Relaxed structures: Ti5AgAl4

One point defect at a time was put into Ti5AgAl4: Al vacancy (site 1 of 2); Ag vacancy. The perfect cell has 40 atoms. Its lattice was held, and the atoms relaxed.

Ti5AgAl4 (P4/mmm), relaxed in r2SCAN (VASP):
{"group": "P4/mmm", "cell": {"a": 2.823, "c": 20.315}, "sites": [["Ag", "1d", 0.5, 0.5, 0.5], ["Al", "2h", 0.5, 0.5, 0.0999], ["Al", "2h", 0.5, 0.5, 0.299], ["Ti", "1a", 0, 0, 0], ["Ti", "2g", 0, 0, 0.1997], ["Ti", "2g", 0, 0, 0.3951]]}

Ti5AgAl4 (P4/mmm), relaxed in PBEsol (VASP):
{"group": "P4/mmm", "cell": {"a": 2.806, "c": 20.135}, "sites": [["Ag", "1d", 0.5, 0.5, 0.5], ["Al", "2h", 0.5, 0.5, 0.1002], ["Al", "2h", 0.5, 0.5, 0.2996], ["Ti", "1a", 0, 0, 0], ["Ti", "2g", 0, 0, 0.2002], ["Ti", "2g", 0, 0, 0.3961]]}

A neutral Al vacancy (site 1 of 2) in Ti5AgAl4 (P4/mmm), 40-atom cell, relaxed in r2SCAN (VASP):
{"group": "I4mm", "cell": {"a": 5.646, "c": 40.629}, "sites": [["Ag", "2a", 0, 0, 0.4999], ["Ag", "2a", 0, 0, 0.9997], ["Ag", "4b", 0, 0.5, 0.4996], ["Al", "2a", 0, 0, 0.1011], ["Al", "2a", 0, 0, 0.2015], ["Al", "2a", 0, 0, 0.3979], ["Al", "2a", 0, 0, 0.6012], ["Al", "2a", 0, 0, 0.701], ["Al", "2a", 0, 0, 0.7997], ["Al", "2a", 0, 0, 0.8985], ["Al", "4b", 0, 0.5, 0.1011], ["Al", "4b", 0, 0.5, 0.2012], ["Al", "4b", 0, 0.5, 0.2998], ["Al", "4b", 0, 0.5, 0.3983], ["Ti", "8c", 0.2493, 0.2493, 0.8487], ["Ti", "8c", 0.2494, 0.2494, 0.7506], ["Ti", "8c", 0.2496, 0.2496, 0.1514], ["Ti", "8c", 0.2496, 0.2496, 0.4466], ["Ti", "8c", 0.25, 0.25, 0.0526]]}

A neutral Al vacancy (site 1 of 2) in Ti5AgAl4 (P4/mmm), 40-atom cell, relaxed in PBEsol (VASP):
{"group": "I4mm", "cell": {"a": 5.612, "c": 40.27}, "sites": [["Ag", "2a", 0, 0, 0.4998], ["Ag", "2a", 0, 0, 0.9996], ["Ag", "4b", 0, 0.5, 0.4996], ["Al", "2a", 0, 0, 0.1007], ["Al", "2a", 0, 0, 0.2013], ["Al", "2a", 0, 0, 0.3983], ["Al", "2a", 0, 0, 0.6008], ["Al", "2a", 0, 0, 0.701], ["Al", "2a", 0, 0, 0.7998], ["Al", "2a", 0, 0, 0.8988], ["Al", "4b", 0, 0.5, 0.1007], ["Al", "4b", 0, 0.5, 0.2011], ["Al", "4b", 0, 0.5, 0.2999], ["Al", "4b", 0, 0.5, 0.3986], ["Ti", "8c", 0.2496, 0.2496, 0.8489], ["Ti", "8c", 0.2496, 0.2496, 0.1511], ["Ti", "8c", 0.2497, 0.2497, 0.4472], ["Ti", "8c", 0.2499, 0.2499, 0.7507], ["Ti", "8c", 0.25, 0.25, 0.052]]}

A neutral Ag vacancy in Ti5AgAl4 (P4/mmm), 40-atom cell, relaxed in r2SCAN (VASP):
{"group": "I4/mmm", "cell": {"a": 5.646, "c": 40.629}, "sites": [["Ag", "2a", 0, 0, 0], ["Ag", "4c", 0, 0.5, 0], ["Al", "4e", 0, 0, 0.1001], ["Al", "4e", 0, 0, 0.1998], ["Al", "4e", 0, 0, 0.3002], ["Al", "4e", 0, 0, 0.4005], ["Al", "8g", 0, 0.5, 0.0999], ["Al", "8g", 0, 0.5, 0.1998], ["Ti", "8f", 0.25, 0.25, 0.25], ["Ti", "16m", 0.2475, 0.2475, 0.0518], ["Ti", "16m", 0.2496, 0.2496, 0.3504]]}

A neutral Ag vacancy in Ti5AgAl4 (P4/mmm), 40-atom cell, relaxed in PBEsol (VASP):
{"group": "I4/mmm", "cell": {"a": 5.612, "c": 40.27}, "sites": [["Ag", "2a", 0, 0, 0], ["Ag", "4c", 0, 0.5, 0], ["Al", "4e", 0, 0, 0.0995], ["Al", "4e", 0, 0, 0.1996], ["Al", "4e", 0, 0, 0.3004], ["Al", "4e", 0, 0, 0.4009], ["Al", "8g", 0, 0.5, 0.0994], ["Al", "8g", 0, 0.5, 0.1996], ["Ti", "8f", 0.25, 0.25, 0.25], ["Ti", "16m", 0.2485, 0.2485, 0.0511], ["Ti", "16m", 0.2497, 0.2497, 0.3507]]}
